Relaxed structures: HfMoN2

Films of HfMoN2 with (11-20) faces were cut to different thicknesses. Each has the bulk's composition, and bare surfaces. The in-plane lattice was held at the bulk's, and all atoms relaxed.

The (11-20) surface of HfMoN2 (P-6m2), 4.4 Å film, relaxed in PBEsol (Quantum ESPRESSO):
12
Lattice="5.7709 0 0 0 5.0717 0 0 0 15.9275" pbc="T T F"
Hf 2.885 4.355 6.48
N 1.365 0.738 6.642
N 4.406 0.738 6.642
Mo 0 4.325 6.691
Hf 2.885 1.635 7.964
Mo 0 1.749 7.964
N 1.443 3.366 7.964
N 4.328 3.366 7.964
Mo 0 4.325 9.236
N 1.365 0.738 9.286
N 4.406 0.738 9.286
Hf 2.885 4.355 9.447

The (11-20) surface of HfMoN2 (P-6m2), 5.9 Å film, relaxed in PBEsol (Quantum ESPRESSO):
16
Lattice="5.7709 0 0 0 5.0717 0 0 0 17.3912" pbc="T T F"
Hf 2.885 4.334 6.43
N 1.383 0.715 6.662
N 4.387 0.715 6.662
Mo 0 4.347 6.711
Hf 2.885 1.685 7.887
N 1.396 3.391 7.95
N 4.375 3.391 7.95
Mo 0 1.71 7.956
N 1.396 0.855 9.441
N 4.375 0.855 9.441
Mo 0 4.246 9.435
Hf 2.885 4.22 9.504
Mo 0 1.811 10.68
N 1.383 3.251 10.729
N 4.387 3.251 10.729
Hf 2.885 1.798 10.961

The (11-20) surface of HfMoN2 (P-6m2), 7.3 Å film, relaxed in PBEsol (Quantum ESPRESSO):
20
Lattice="5.7709 0 0 0 5.0717 0 0 0 18.855" pbc="T T F"
Hf 2.885 4.347 6.418
N 1.365 0.709 6.66
N 4.406 0.709 6.66
Mo 0 4.326 6.696
Hf 2.885 1.68 7.859
Mo 0 1.719 7.975
N 1.371 3.378 7.975
N 4.4 3.378 7.975
N 1.367 0.883 9.427
N 4.404 0.883 9.427
Mo 0 4.213 9.427
Hf 2.885 4.248 9.427
Mo 0 1.719 10.88
N 1.371 3.378 10.88
N 4.4 3.378 10.88
Hf 2.885 1.68 10.996
N 1.365 0.709 12.195
N 4.406 0.709 12.195
Mo 0 4.326 12.159
Hf 2.885 4.347 12.437

The (11-20) surface of HfMoN2 (P-6m2), 8.8 Å film, relaxed in PBEsol (Quantum ESPRESSO):
24
Lattice="5.7709 0 0 0 5.0717 0 0 0 20.3187" pbc="T T F"
Hf 2.885 4.347 6.404
N 1.368 0.71 6.657
N 4.403 0.71 6.657
Mo 0 4.325 6.708
Hf 2.885 1.687 7.839
Mo 0 1.719 7.968
N 1.364 3.381 7.979
N 4.407 3.381 7.979
N 1.36 0.862 9.433
N 4.411 0.862 9.433
Hf 2.885 4.225 9.417
Mo 0 4.223 9.457
Mo 0 1.687 10.861
Hf 2.885 1.689 10.902
N 1.36 3.398 10.886
N 4.411 3.398 10.886
N 1.364 0.845 12.34
N 4.407 0.845 12.34
Mo 0 4.255 12.351
Hf 2.885 4.222 12.48
Mo 0 1.789 13.611
N 1.368 3.246 13.662
N 4.403 3.246 13.662
Hf 2.885 1.812 13.914
